Relaxed structures: Pd3Se2

In Pd3Se2, one Se atom in 12 (8-fold site) was replaced by S, Cl or Br. All runs used one cell of 30 atoms, in which the atoms and the lattice relaxed.

Pd3Se2 (Cmcm), relaxed in rev-vdW-DF2 (CP2K):
{"group": "Cmcm", "cell": {"a": 3.625, "b": 12.288, "c": 7.882}, "sites": [["Pd", "4c", 0, 0.4662, 0.25], ["Pd", "8f", 0, 0.3359, 0.5668], ["Se", "4a", 0, 0, 0], ["Se", "4c", 0, 0.261, 0.25]]}

S substituting for Se (8-fold site) in Pd3Se2 (Cmcm), 1 in 12, relaxed in r2SCAN (our DFT code):
{"group": "C2/m", "cell": {"a": 12.296, "b": 10.694, "c": 7.804, "beta": 90.21}, "sites": [["Pd", "4i", 0.0351, 0.5, 0.748], ["Pd", "4i", 0.1622, 0.5, 0.0695], ["Pd", "4i", 0.1649, 0.5, 0.4305], ["Pd", "8j", 0.0356, 0.1612, 0.754], ["Pd", "8j", 0.1628, 0.1632, 0.0708], ["Pd", "8j", 0.163, 0.168, 0.4319], ["S", "2a", 0, 0, 0], ["Se", "2c", 0, 0, 0.5], ["Se", "4g", 0, 0.3326, 0], ["Se", "4h", 0, 0.3302, 0.5], ["Se", "4i", 0.2383, 0.5, 0.7467], ["Se", "8j", 0.2392, 0.1669, 0.753]]}

S substituting for Se (8-fold site) in Pd3Se2 (Cmcm), 1 in 12, relaxed in PBEsol (our DFT code):
{"group": "C2/m", "cell": {"a": 12.115, "b": 10.597, "c": 7.738, "beta": 90.17}, "sites": [["Pd", "4i", 0.0343, 0.5, 0.7485], ["Pd", "4i", 0.1634, 0.5, 0.0661], ["Pd", "4i", 0.1656, 0.5, 0.4331], ["Pd", "8j", 0.0352, 0.1599, 0.7542], ["Pd", "8j", 0.1637, 0.1631, 0.0675], ["Pd", "8j", 0.164, 0.1679, 0.4347], ["S", "2a", 0, 0, 0], ["Se", "2c", 0, 0, 0.5], ["Se", "4g", 0, 0.3323, 0], ["Se", "4h", 0, 0.3303, 0.5], ["Se", "4i", 0.2384, 0.5, 0.7472], ["Se", "8j", 0.2395, 0.1668, 0.7527]]}

S substituting for Se (8-fold site) in Pd3Se2 (Cmcm), 1 in 12, relaxed in rev-vdW-DF2 (CP2K):
{"group": "C2/m", "cell": {"a": 12.317, "b": 10.771, "c": 7.875, "beta": 90.2}, "sites": [["Pd", "4i", 0.0331, 0.5, 0.7486], ["Pd", "4i", 0.1626, 0.5, 0.0662], ["Pd", "4i", 0.1648, 0.5, 0.4325], ["Pd", "8j", 0.034, 0.16, 0.7545], ["Pd", "8j", 0.1628, 0.1627, 0.0677], ["Pd", "8j", 0.1634, 0.1678, 0.4344], ["S", "2a", 0, 0, 0], ["Se", "2c", 0, 0, 0.5], ["Se", "4g", 0, 0.3322, 0], ["Se", "4h", 0, 0.3304, 0.5], ["Se", "4i", 0.2379, 0.5, 0.7469], ["Se", "8j", 0.2391, 0.167, 0.7528]]}

Cl substituting for Se (8-fold site) in Pd3Se2 (Cmcm), 1 in 12, relaxed in r2SCAN (our DFT code):
{"group": "C2/m", "cell": {"a": 12.235, "b": 10.857, "c": 7.81, "beta": 90.34}, "sites": [["Cl", "2a", 0, 0, 0], ["Pd", "4i", 0.0369, 0.5, 0.7516], ["Pd", "4i", 0.1635, 0.5, 0.4353], ["Pd", "4i", 0.1666, 0.5, 0.0715], ["Pd", "8j", 0.0359, 0.178, 0.7426], ["Pd", "8j", 0.1638, 0.1735, 0.074], ["Pd", "8j", 0.165, 0.1663, 0.4321], ["Se", "2c", 0, 0, 0.5], ["Se", "4g", 0, 0.3306, 0], ["Se", "4h", 0, 0.3378, 0.5], ["Se", "4i", 0.2418, 0.5, 0.7573], ["Se", "8j", 0.2391, 0.1664, 0.7481]]}

Cl substituting for Se (8-fold site) in Pd3Se2 (Cmcm), 1 in 12, relaxed in PBEsol (our DFT code):
{"group": "C2/m", "cell": {"a": 12.057, "b": 10.768, "c": 7.727, "beta": 90.2}, "sites": [["Cl", "2a", 0, 0, 0], ["Pd", "4i", 0.0368, 0.5, 0.7506], ["Pd", "4i", 0.1647, 0.5, 0.4377], ["Pd", "4i", 0.1664, 0.5, 0.0678], ["Pd", "8j", 0.035, 0.1765, 0.7449], ["Pd", "8j", 0.1648, 0.1719, 0.0705], ["Pd", "8j", 0.1654, 0.1673, 0.4346], ["Se", "2c", 0, 0, 0.5], ["Se", "4g", 0, 0.3316, 0], ["Se", "4h", 0, 0.3362, 0.5], ["Se", "4i", 0.2427, 0.5, 0.7547], ["Se", "8j", 0.2394, 0.1662, 0.7498]]}

Cl substituting for Se (8-fold site) in Pd3Se2 (Cmcm), 1 in 12, relaxed in rev-vdW-DF2 (CP2K):
{"group": "C2/m", "cell": {"a": 12.26, "b": 10.938, "c": 7.869, "beta": 90.08}, "sites": [["Cl", "2a", 0, 0, 0], ["Pd", "4i", 0.0355, 0.5, 0.7499], ["Pd", "4i", 0.1643, 0.5, 0.4371], ["Pd", "4i", 0.1649, 0.5, 0.0684], ["Pd", "8j", 0.0336, 0.1748, 0.7451], ["Pd", "8j", 0.1646, 0.1719, 0.0708], ["Pd", "8j", 0.1648, 0.1678, 0.4341], ["Se", "2c", 0, 0, 0.5], ["Se", "4g", 0, 0.3318, 0], ["Se", "4h", 0, 0.3354, 0.5], ["Se", "4i", 0.242, 0.5, 0.7543], ["Se", "8j", 0.2388, 0.1658, 0.7499]]}

Br substituting for Se (8-fold site) in Pd3Se2 (Cmcm), 1 in 12, relaxed in r2SCAN (our DFT code):
{"group": "C2/m", "cell": {"a": 12.245, "b": 10.91, "c": 7.817, "beta": 90.25}, "sites": [["Br", "2a", 0, 0, 0], ["Pd", "4i", 0.0373, 0.5, 0.7522], ["Pd", "4i", 0.1625, 0.5, 0.4349], ["Pd", "4i", 0.1673, 0.5, 0.072], ["Pd", "8j", 0.0357, 0.1801, 0.7413], ["Pd", "8j", 0.1644, 0.1753, 0.0743], ["Pd", "8j", 0.1656, 0.1647, 0.4321], ["Se", "2c", 0, 0, 0.5], ["Se", "4g", 0, 0.3326, 0], ["Se", "4h", 0, 0.3392, 0.5], ["Se", "4i", 0.2417, 0.5, 0.758], ["Se", "8j", 0.2391, 0.1665, 0.7464]]}

Br substituting for Se (8-fold site) in Pd3Se2 (Cmcm), 1 in 12, relaxed in PBEsol (our DFT code):
{"group": "C2/m", "cell": {"a": 12.062, "b": 10.824, "c": 7.733, "beta": 90.11}, "sites": [["Br", "2a", 0, 0, 0], ["Pd", "4i", 0.0371, 0.5, 0.751], ["Pd", "4i", 0.1641, 0.5, 0.4372], ["Pd", "4i", 0.1671, 0.5, 0.0682], ["Pd", "8j", 0.035, 0.1787, 0.7438], ["Pd", "8j", 0.1655, 0.1734, 0.0706], ["Pd", "8j", 0.1658, 0.1662, 0.4347], ["Se", "2c", 0, 0, 0.5], ["Se", "4g", 0, 0.3337, 0], ["Se", "4h", 0, 0.3374, 0.5], ["Se", "4i", 0.2426, 0.5, 0.7549], ["Se", "8j", 0.2396, 0.1663, 0.7483]]}

Br substituting for Se (8-fold site) in Pd3Se2 (Cmcm), 1 in 12, relaxed in rev-vdW-DF2 (CP2K):
{"group": "C2/m", "cell": {"a": 12.259, "b": 11.009, "c": 7.877, "beta": 90.04}, "sites": [["Br", "2a", 0, 0, 0], ["Pd", "4i", 0.0357, 0.5, 0.2494], ["Pd", "4i", 0.1638, 0.5, 0.5631], ["Pd", "4i", 0.166, 0.5, 0.931], ["Pd", "8j", 0.0336, 0.1783, 0.2569], ["Pd", "8j", 0.1652, 0.1666, 0.566], ["Pd", "8j", 0.1654, 0.1738, 0.9287], ["Se", "2c", 0, 0, 0.5], ["Se", "4g", 0, 0.334, 0], ["Se", "4h", 0, 0.3373, 0.5], ["Se", "4i", 0.242, 0.5, 0.2451], ["Se", "8j", 0.2389, 0.166, 0.2516]]}
